Monoclinic Mo2SSeTe2 from first principles

The starting structure is that of MoSeTe (P-3m1), with 1/2 of the Se replaced by S in one ordered arrangement.

Method
VASP relaxed the cell in HSE06+D3, with PBE PAW potentials (S, Se, Mo_sv, Te_GW), a 450 eV cutoff, Gaussian smearing of 0.02 eV, 25% exact exchange screened at 0.2 1/Å, Pulay mixing, and energies, forces and stresses corrected to twice the k-points along each axis by r2SCAN's change. A copy was also relaxed with r2SCAN+D3(BJ) (VASP).

Computing times, on virtual CPUs of a shared Intel Xeon server
Method | k-points | One run
HSE06+D3 (VASP) | 5×3×5 | 1.7 h on 16 CPUs
r2SCAN+D3(BJ) (VASP) | 7×4×7 | 2.7 min on 8 CPUs
r2SCAN (VASP) | 7×4×7 | 7 min on 6 CPUs
mBEEF (VASP) | 7×4×7 | 5.6 min on 4 CPUs
G0W0@r2SCAN (VASP) | 5×3×5 | 3.1 h on 16 CPUs
evGW0@r2SCAN (VASP) | 5×3×5 | 5.1 h on 16 CPUs
One run is the wall time to compute the 12-atom cell from scratch, at fixed geometry with those k-points, plus any analysis of its bands, orbitals and charges, which differs between methods. Semilocal runs correct the energies, forces and stresses of HSE06+D3 (VASP) for a coarse k-mesh, and a single run's time leaves them out.

Spin-orbit coupling is left out of the properties listed below, though the crystal holds Te. The formation energy's elemental references include the S8 molecule. HSE06+D3 (VASP): In tests on layered crystals, this functional mostly had a layer's own lattice within 1%, but put the layers 2 to 3% too far apart. The HSE06+D3 k-mesh is coarse, which can put its gap about 0.05 eV off.

Properties
Property | HSE06+D3 | r2SCAN+D3(BJ)
Band gap (eV) | 0.82 | 0.40
Formation energy (eV/atom) | n/a | −0.554
Volume per atom (Å³) | 21.72 | 22.21

In HSE06+D3 the gap is indirect; the conduction edge is mainly Mo d. The self-consistent evGW0@r2SCAN in the program VASP gives a band gap of 0.76 eV.

Stability
At 0 K, the machine-learned potential PET-MAD-S 1.6+D3(BJ) finds no imaginary vibration in a supercell of 24 atoms.

Structure
The crystal is monoclinic (C2/m). Its primitive cell in POSCAR format:
Mo2SSeTe2
1.0
0 3.3402 0
-1.207 0 5.6566
12.6155 -1.6701 5.535
S Se Mo Te
2 2 4 4
Direct
0.1878 0.152 0.3756
0.8122 0.848 0.6244
0.3062 0.3523 0.6124
0.6938 0.6477 0.3876
0.3661 0.958 0.7322
0.1341 0.5333 0.2682
0.8659 0.4667 0.7318
0.6339 0.042 0.2678
0.0641 0.2713 0.1281
0.4343 0.2297 0.8686
0.5657 0.7703 0.1314
0.9359 0.7287 0.8719